Computed properties of Cs2AcLaS4 (P2/m)

The starting structure is a calculated one from the Alexandria database (agm004829592).

How was it computed?
The geometry is from HSE06 (our DFT code, 590 eV cutoff) under symmetry constraints. Values from r2SCAN (our DFT code), r2SCAN+SOC (our DFT code) and the machine-learned potential PET-MAD-S 1.6 follow a separate relaxation.

Computing times, on virtual CPUs of a shared AMD EPYC server
Method | k-points | One run
HSE06 (our DFT code) | 4×6×3 | 76 s on 4 CPUs
r2SCAN (our DFT code) | 4×6×3 | 75 s on 1 CPU
r2SCAN+SOC (our DFT code) | 4×6×3 | 2 min on 4 CPUs
TM (VASP) | 4×6×3 | not given
B3PW91 (VASP) | 2×3×2 | not given
PET-MAD-S 1.6 | n/a | under 1 s on 1 CPU
One run is the wall time to compute the 8-atom cell from scratch, at fixed geometry with those k-points, plus any analysis of its bands, orbitals and charges, which differs between methods.

The formation energy's elemental references include the S8 molecule.

Where are the atoms?
The crystal is monoclinic (P2/m). Its primitive cell in extended XYZ format, in Å:
8
Lattice="7.6288 0 -0.0017 0 4.4034 0 -2.5388 0 8.0757" pbc="T T T"
S -0.045 0 5.557
S 5.135 0 2.517
S 1.222 2.202 2.494
S 3.868 2.202 5.58
Cs 0 0 0
Cs 3.814 2.202 -0.001
La -1.269 2.202 4.038
Ac 2.545 0 4.037

Cs has 6 S at 3.54 to 3.60 Å; La has 6 S at 2.93 to 2.94 Å; Ac has 6 S at 3.00 Å.

What does the calculation predict?
Property | Method and value
Band gap (eV) | HSE06 gives 3.46, r2SCAN gives 2.93, r2SCAN+SOC gives 2.86
Formation energy (eV/atom) | HSE06 gives −2.074, r2SCAN gives −2.196, r2SCAN+SOC gives −2.196, PET-MAD-S 1.6 gives −2.218
Volume per atom (Å³) | HSE06 gives 33.91, r2SCAN gives 34.10, r2SCAN+SOC gives 34.07, PET-MAD-S 1.6 gives 33.43
Bulk modulus (GPa) | PET-MAD-S 1.6 gives 41
Shear modulus (GPa) | PET-MAD-S 1.6 gives 24
Debye temperature from elasticity (K) | PET-MAD-S 1.6 gives 231

What is known of its stability?
At 0 K, HSE06 finds no imaginary vibration at the zone centre.